Relaxed structures: Y2Hf2N3

Films of Y2Hf2N3 with (010) faces were cut to different thicknesses. Each has the bulk's composition, and bare surfaces. Indices refer to the conventional cell of the ordered crystal (C2/m). The in-plane lattice was held at the bulk's, and all atoms relaxed.

The (010) surface of Y2Hf2N3 (C2/m), 5.0 Å film, relaxed in r2SCAN:
21
Lattice="11.3087 0.0727 0 -1.3141 5.5549 0 0 0 16.343" pbc="T T F"
Y 1.262 1.235 6.436
Y 8.732 4.393 6.436
Hf 6.845 1.841 6.532
Hf 3.15 3.786 6.532
N 4.997 2.814 6.605
N 8.468 0.397 6.699
N 1.526 5.231 6.699
N 0 0 8.171
Y 4.178 1.116 8.171
Hf 9.464 1.421 8.171
N 2.171 2.638 8.171
N 7.823 2.99 8.171
Hf 0.53 4.207 8.171
Y 5.816 4.512 8.171
N 8.468 0.397 9.644
N 1.526 5.231 9.644
N 4.997 2.814 9.738
Hf 6.845 1.841 9.811
Hf 3.15 3.786 9.811
Y 1.262 1.235 9.907
Y 8.732 4.393 9.907

The (010) surface of Y2Hf2N3 (C2/m), 5.0 Å film, relaxed in PBEsol:
21
Lattice="11.2383 0 0 -1.3413 5.5153 0 0 0 16.343" pbc="T T F"
Y 1.232 1.21 6.486
Y 8.665 4.305 6.486
Hf 6.791 1.77 6.572
N 4.948 2.758 6.607
Hf 3.106 3.745 6.572
N 8.416 0.337 6.691
N 1.481 5.179 6.691
N 0 0 8.171
Y 4.121 1.091 8.171
Hf 9.403 1.37 8.171
N 2.136 2.575 8.171
N 7.761 2.941 8.171
Hf 0.494 4.145 8.171
Y 5.776 4.425 8.171
N 8.416 0.337 9.652
N 4.948 2.758 9.736
N 1.481 5.179 9.652
Hf 6.791 1.77 9.771
Hf 3.106 3.745 9.771
Y 1.232 1.21 9.857
Y 8.665 4.305 9.857

The (010) surface of Y2Hf2N3 (C2/m), 6.7 Å film, relaxed in r2SCAN:
28
Lattice="11.3087 0.0727 0 -1.3141 5.5549 0 0 0 18.0145" pbc="T T F"
Y 1.24 1.357 6.394
Y 8.755 4.271 6.394
Hf 6.793 1.688 6.591
N 4.997 2.814 6.65
Hf 3.201 3.94 6.591
N 8.446 0.215 6.727
N 1.549 5.412 6.727
N 0 0 7.94
Hf 9.456 1.266 8.129
N 7.802 2.763 8.117
N 2.192 2.865 8.117
Hf 0.539 4.362 8.129
Y 4.079 1.28 8.182
Y 5.916 4.347 8.182
Y 0.918 1.534 9.832
Y 9.076 4.094 9.832
N 8.504 0.124 9.898
Hf 6.85 1.621 9.885
Hf 3.144 4.007 9.885
N 1.491 5.504 9.898
N 4.997 2.814 10.074
N 7.86 2.671 11.288
N 2.134 2.956 11.288
N 0 0 11.364
Hf 9.513 1.199 11.423
Hf 0.482 4.429 11.423
Y 3.758 1.457 11.621
Y 6.237 4.171 11.621

The (010) surface of Y2Hf2N3 (C2/m), 6.7 Å film, relaxed in PBEsol:
28
Lattice="11.2383 0 0 -1.3413 5.5153 0 0 0 18.0145" pbc="T T F"
Y 1.227 1.329 6.435
Y 8.67 4.186 6.435
Hf 6.738 1.622 6.62
N 4.948 2.758 6.628
Hf 3.158 3.893 6.62
N 8.387 0.169 6.721
N 1.51 5.347 6.721
N 0 0 7.974
N 7.747 2.701 8.126
N 2.15 2.814 8.126
Hf 9.388 1.197 8.15
Y 4.03 1.268 8.202
Y 5.867 4.247 8.202
Hf 0.509 4.318 8.15
Y 0.918 1.489 9.812
Y 8.979 4.026 9.812
N 8.44 0.057 9.889
Hf 6.799 1.561 9.864
Hf 3.098 3.955 9.864
N 1.457 5.459 9.889
N 4.948 2.758 10.041
N 7.8 2.589 11.293
N 2.097 2.926 11.293
N 0 0 11.386
Hf 9.448 1.135 11.394
Hf 0.449 4.38 11.394
Y 3.721 1.429 11.58
Y 6.176 4.086 11.58

The (010) surface of Y2Hf2N3 (C2/m), 8.4 Å film, relaxed in r2SCAN:
35
Lattice="11.3087 0.0727 0 -1.3141 5.5549 0 0 0 19.686" pbc="T T F"
Y 1.238 1.242 6.395
Y 8.757 4.386 6.395
Hf 6.841 1.796 6.596
N 4.997 2.814 6.632
Hf 3.154 3.831 6.596
N 8.465 0.343 6.728
N 1.529 5.285 6.728
N 0 0 8.014
Y 4.122 1.164 8.145
N 2.158 2.699 8.09
N 7.837 2.928 8.09
Y 5.873 4.464 8.145
Hf 9.487 1.379 8.177
Hf 0.508 4.248 8.177
N 8.511 0.322 9.843
Y 1.041 1.365 9.843
Hf 6.872 1.824 9.843
N 4.997 2.814 9.843
Hf 3.123 3.803 9.843
Y 8.954 4.263 9.843
N 1.484 5.305 9.843
Y 4.122 1.164 11.541
Hf 9.487 1.379 11.509
Hf 0.508 4.248 11.509
Y 5.873 4.464 11.541
N 2.158 2.699 11.596
N 7.837 2.928 11.596
N 0 0 11.672
N 8.465 0.343 12.958
N 1.529 5.285 12.958
Hf 6.841 1.796 13.09
N 4.997 2.814 13.054
Hf 3.154 3.831 13.09
Y 1.238 1.242 13.291
Y 8.757 4.386 13.291

The (010) surface of Y2Hf2N3 (C2/m), 8.4 Å film, relaxed in PBEsol:
35
Lattice="11.2383 0 0 -1.3413 5.5153 0 0 0 19.686" pbc="T T F"
Y 1.225 1.232 6.45
Y 8.672 4.283 6.45
Hf 6.783 1.727 6.624
N 4.948 2.758 6.644
Hf 3.114 3.789 6.624
N 8.41 0.287 6.735
N 1.487 5.228 6.735
N 0 0 8.024
N 2.12 2.651 8.107
N 7.777 2.864 8.107
Y 4.075 1.143 8.164
Hf 9.42 1.314 8.188
Hf 0.477 4.201 8.188
Y 5.822 4.372 8.164
N 8.446 0.263 9.843
Y 1.04 1.325 9.843
Hf 6.826 1.769 9.843
N 4.948 2.758 9.843
Hf 3.071 3.747 9.843
Y 8.857 4.19 9.843
N 1.451 5.252 9.843
Y 4.075 1.143 11.522
Hf 9.42 1.314 11.498
Hf 0.477 4.201 11.498
Y 5.822 4.372 11.522
N 2.12 2.651 11.579
N 7.777 2.864 11.579
N 0 0 11.662
N 8.41 0.287 12.951
N 4.948 2.758 13.042
N 1.487 5.228 12.951
Hf 6.783 1.727 13.062
Hf 3.114 3.789 13.062
Y 1.225 1.232 13.236
Y 8.672 4.283 13.236
